Relaxed structures: Cd2ZnS2Te

The amount of In in Cd2ZnS2Te was varied, by putting it in place of one Cd atom (site 4 of 4) in cells of 48 and 12 atoms. In each cell the atoms and the lattice relaxed.

Cd2ZnS2Te (P3m1), relaxed in r2SCAN:
{"group": "P3m1", "cell": {"a": 4.22, "c": 20.557}, "sites": [["Cd", "1a", 0, 0, 0.1701], ["Cd", "1a", 0, 0, 0.8441], ["Cd", "1c", "2/3", "1/3", 0.0075], ["Cd", "1c", "2/3", "1/3", 0.3328], ["S", "1a", 0, 0, 0.046], ["S", "1a", 0, 0, 0.3712], ["S", "1c", "2/3", "1/3", 0.2087], ["S", "1c", "2/3", "1/3", 0.8834], ["Te", "1a", 0, 0, 0.706], ["Te", "1c", "2/3", "1/3", 0.5313], ["Zn", "1a", 0, 0, 0.4849], ["Zn", "1c", "2/3", "1/3", 0.66]]}

Cd2ZnS2Te (P3m1), relaxed in PBEsol:
{"group": "P3m1", "cell": {"a": 4.182, "c": 20.394}, "sites": [["Cd", "1a", 0, 0, 0.1699], ["Cd", "1a", 0, 0, 0.8443], ["Cd", "1c", "2/3", "1/3", 0.0074], ["Cd", "1c", "2/3", "1/3", 0.3325], ["S", "1a", 0, 0, 0.046], ["S", "1a", 0, 0, 0.371], ["S", "1c", "2/3", "1/3", 0.2085], ["S", "1c", "2/3", "1/3", 0.8834], ["Te", "1a", 0, 0, 0.7064], ["Te", "1c", "2/3", "1/3", 0.5316], ["Zn", "1a", 0, 0, 0.4848], ["Zn", "1c", "2/3", "1/3", 0.6602]]}

In substituting for Cd (site 4 of 4) in Cd2ZnS2Te (P3m1), 6.25% In, spin-polarized, relaxed in r2SCAN:
{"group": "P3m1", "cell": {"a": 8.467, "c": 20.589}, "sites": [["Cd", "1a", 0, 0, 0.0072], ["Cd", "1c", "2/3", "1/3", 0.1686], ["Cd", "1c", "2/3", "1/3", 0.8448], ["Cd", "3d", 0.0002, 0.5001, 0.0069], ["Cd", "3d", 0.1665, 0.3331, 0.8444], ["Cd", "3d", 0.1675, 0.3351, 0.169], ["Cd", "3d", 0.5011, 0.0022, 0.3317], ["In", "1a", 0, 0, 0.335], ["S", "1a", 0, 0, 0.2088], ["S", "1a", 0, 0, 0.8832], ["S", "1c", "2/3", "1/3", 0.045], ["S", "1c", "2/3", "1/3", 0.3714], ["S", "3d", 0.0003, 0.5001, 0.883], ["S", "3d", 0.1667, 0.3333, 0.0455], ["S", "3d", 0.1702, 0.3405, 0.3721], ["S", "3d", 0.5003, 0.0005, 0.2081], ["Te", "1a", 0, 0, 0.5308], ["Te", "1c", "2/3", "1/3", 0.7064], ["Te", "3d", 0.1665, 0.333, 0.7059], ["Te", "3d", 0.5005, 0.0009, 0.532], ["Zn", "1a", 0, 0, 0.66], ["Zn", "1c", "2/3", "1/3", 0.4851], ["Zn", "3d", 0.1677, 0.3354, 0.4864], ["Zn", "3d", 0.5002, 0.0003, 0.6609]]}

In substituting for Cd (site 4 of 4) in Cd2ZnS2Te (P3m1), 6.25% In, spin-polarized, relaxed in PBEsol:
{"group": "P3m1", "cell": {"a": 8.391, "c": 20.411}, "sites": [["Cd", "1a", 0, 0, 0.0071], ["Cd", "1c", "2/3", "1/3", 0.1684], ["Cd", "1c", "2/3", "1/3", 0.8451], ["Cd", "3d", 0.0004, 0.5002, 0.007], ["Cd", "3d", 0.1666, 0.3332, 0.8446], ["Cd", "3d", 0.1676, 0.3351, 0.1691], ["Cd", "3d", 0.5014, 0.0029, 0.3312], ["In", "1a", 0, 0, 0.3353], ["S", "1a", 0, 0, 0.2092], ["S", "1a", 0, 0, 0.8831], ["S", "1c", "2/3", "1/3", 0.0449], ["S", "1c", "2/3", "1/3", 0.3712], ["S", "3d", 0.0004, 0.5002, 0.8831], ["S", "3d", 0.1665, 0.3331, 0.0456], ["S", "3d", 0.1701, 0.3401, 0.3716], ["S", "3d", 0.5004, 0.0008, 0.2078], ["Te", "1a", 0, 0, 0.5309], ["Te", "1c", "2/3", "1/3", 0.7068], ["Te", "3d", 0.1665, 0.333, 0.7062], ["Te", "3d", 0.5004, 0.0009, 0.5321], ["Zn", "1a", 0, 0, 0.6602], ["Zn", "1c", "2/3", "1/3", 0.485], ["Zn", "3d", 0.1676, 0.3351, 0.4862], ["Zn", "3d", 0.5002, 0.0004, 0.661]]}

In substituting for Cd (site 4 of 4) in Cd2ZnS2Te (P3m1), 25% In, relaxed in r2SCAN:
12
Lattice="2.1377 -3.7027 0 -4.2755 0 0 0 0 -20.5972" pbc="T T T"
S 0 -2.468 -18.167
Cd 0 0 -17.406
Te 0 0 -14.551
Zn 0 -2.468 -13.644
Te 0 -2.468 -10.982
Zn 0 0 -10.077
S 0 0 -7.712
In 0 -2.468 -6.868
S 0 -2.468 -4.223
Cd 0 0 -3.421
S 0 0 -0.878
Cd 0 -2.468 -0.124

In substituting for Cd (site 4 of 4) in Cd2ZnS2Te (P3m1), 25% In, relaxed in PBEsol:
12
Lattice="2.1176 -3.6678 0 -4.2352 0 0 0 0 -20.4537" pbc="T T T"
S 0 -2.445 -18.04
Cd 0 0 -17.286
Te 0 0 -14.46
Zn 0 -2.445 -13.555
Te 0 -2.445 -10.917
Zn 0 0 -10.014
S 0 0 -7.667
In 0 -2.445 -6.807
S 0 -2.445 -4.181
Cd 0 0 -3.387
S 0 0 -0.867
Cd 0 -2.445 -0.119
